Computed properties of AuAg3In3Ga (Amm2)

The starting structure is that of CdIn3 (P6_3/mmc), with Cd replaced by equal parts of Au and Ga and half of the In replaced by Ag in one ordered arrangement.

The geometry is from PBE (VASP, 450 eV cutoff) under symmetry constraints. Values from the machine-learned potential PET-OMat-S follow a separate relaxation.

Computing times, on virtual CPUs of a shared server
Method | k-points | One run
PBE (VASP) | 7×7×7 | 3.1 min on 2 CPUs
rSCAN (VASP) | 7×7×7 | 4 min on 6 CPUs
PET-OMat-S | n/a | under 1 s on 1 CPU
One run is the wall time to compute the 8-atom cell from scratch, at fixed geometry with those k-points, plus any analysis of its bands, orbitals and charges, which differs between methods.

The density of states is a broadened average over interpolated bands, and can be 20% or more from the value at the Fermi level itself.

data_AuAg3In3Ga
_symmetry_space_group_name_H-M 'Amm2'
_symmetry_Int_Tables_number 38
_cell_length_a 5.225
_cell_length_b 6.272
_cell_length_c 10.026
_cell_angle_alpha 90
_cell_angle_beta 90
_cell_angle_gamma 90
loop_
_atom_site_label
_atom_site_fract_x
_atom_site_fract_y
_atom_site_fract_z
Ga1 0.5 0 0.3178
Ag1 0 0 0.1773
Ag2 0.5 0.2437 0.0728
In1 0 0.2433 0.4304
In2 0.5 0 0.8177
Au1 0 0 0.6808

At 0 K, local-orbital AM05 in the program SIESTA finds no imaginary vibration at the zone centre, though PET-OMat-S finds almost no stiffness against one strain.

Formation energy (eV/atom): PBE gives −0.021, PET-OMat-S gives −0.040
Volume per atom (Å³): PBE gives 20.53, PET-OMat-S gives 20.42
Density of states at E_F (states/eV per atom): PBE gives 0.32
Highest phonon at Γ (cm⁻¹): PET-OMat-S gives 154

It has no band gap in PBE.